Computed properties of Ba2MoAgO6 (C2/m)

The starting structure is a calculated one from the Alexandria database (agm004940833).

Method
We optimised the atoms and lattice with plane-wave r2SCAN in VASP, keeping the symmetry. For comparison we relaxed it with PBEsol (VASP) and the machine-learned potential MACE-MPA-0.

Computing times, on virtual CPUs of a shared Intel Xeon server
Method | k-points | One run
r2SCAN (VASP) | 7×7×7 | not given
r2SCAN (GPAW) | 7×7×7 | 7.8 min on 8 CPUs
PBEsol (VASP) | 7×7×7 | not given
r2SCAN-L (VASP) | 7×7×7 | not given
SCAN (VASP) | 7×7×7 | not given
MACE-MPA-0 | n/a | under 1 s on 1 CPU
One run is the wall time to compute the 10-atom cell from scratch, at fixed geometry with those k-points, plus any analysis of its bands, orbitals and charges, which differs between methods.

A machine-learned potential finds that this structure, once disturbed, distorts and gains at least 10 meV per atom. The density of states is a broadened average over interpolated bands, and can be 20% or more from the value at the Fermi level itself.

Properties
Formation energy (eV/atom): r2SCAN gives −2.288, PBEsol gives −2.157
Volume per atom (Å³): r2SCAN gives 14.43, PBEsol gives 14.08, MACE-MPA-0 gives 15.15
Density of states at E_F (states/eV per atom): r2SCAN gives 0.32, PBEsol gives 0.35

It has no band gap in r2SCAN, and the states at the Fermi level are mainly O p and Ag d. The hybrid HSE06 in the program VASP has no result, as it failed a test of convergence.

Stability
At 0 K, MACE-MPA-0 finds it unstable against strain.

Structure
{"space_group": "C2/m (No. 12)", "abc_angstrom": [10.078, 5.934, 5.988], "angles": [90, 126.29, 90], "sites": [["O", "4i", 0.2646, 0, 0.2262], ["O", "8j", 0.0198, 0.2723, 0.2948], ["Mo", "2d", 0, 0.5, 0.5], ["Ag", "2a", 0, 0, 0], ["Ba", "4i", 0.7497, 0, 0.2491]]}